Trigonal Zr5Mn5Si6 from first principles

Zr5Mn5Si6 was built from Nb5Mn5Si6 (P31m; itself made from Mn5Si3 by substitution) by replacing Nb by Zr.

PBE: plane-wave DFT, gave the structure
MACE-MPA-0: machine-learned potential, relaxed for itself
r2SCAN: meta-GGA DFT, at the PBE geometry

Computing times, on virtual CPUs of a shared Intel Xeon (Granite Rapids) server
Method | k-points | One run
PBE | 5×5×6 | 2.1 min on 4 CPUs
r2SCAN | 5×5×6 | 5.1 min on 2 CPUs
MACE-MPA-0 | n/a | under 1 s on 1 CPU
One run is the wall time to compute the 16-atom cell from scratch, at fixed geometry with those k-points, plus any analysis of its bands, orbitals and charges, which differs between methods.

The density of states is a broadened average over interpolated bands, and can be 20% or more from the value at the Fermi level itself. The formation energy's elemental references include antiferromagnetic fcc Mn. Bulk Zr5Mn5Si6 was computed with parallel spins. At its relaxed geometry under PBE, one antiparallel start ends about 35 meV per magnetic atom higher, and no other order was tried.

Property | Method and value
Formation energy (eV/atom) | PBE gives −0.491, MACE-MPA-0 gives −0.474
Spin moment per atom (μB) | PBE gives 0.54, r2SCAN gives 0.83
Volume per atom (Å³) | PBE gives 15.76, MACE-MPA-0 gives 16.01
Bulk modulus (GPa) | MACE-MPA-0 gives 101
Density of states within 0.4 eV of E_F (states/eV per atom) | PBE gives 0.73, r2SCAN gives 0.59

It has no band gap in PBE, and the states at the Fermi level are mainly Mn d and Zr d.

At 0 K, MACE-MPA-0 finds no imaginary vibration in a supercell of 32 atoms.

data_Zr5Mn5Si6
_symmetry_space_group_name_H-M 'P31m'
_symmetry_Int_Tables_number 157
_cell_length_a 7.398
_cell_length_b 7.398
_cell_length_c 5.32
_cell_angle_alpha 90
_cell_angle_beta 90
_cell_angle_gamma 120
loop_
_atom_site_label
_atom_site_fract_x
_atom_site_fract_y
_atom_site_fract_z
Si1 0 0.4095 0.8233
Si2 0 0.6195 0.2151
Mn1 0 0.2594 0.2402
Mn2 0.3333 0.6667 0.001
Zr1 0 0.764 0.7241
Zr2 0.3333 0.6667 0.4951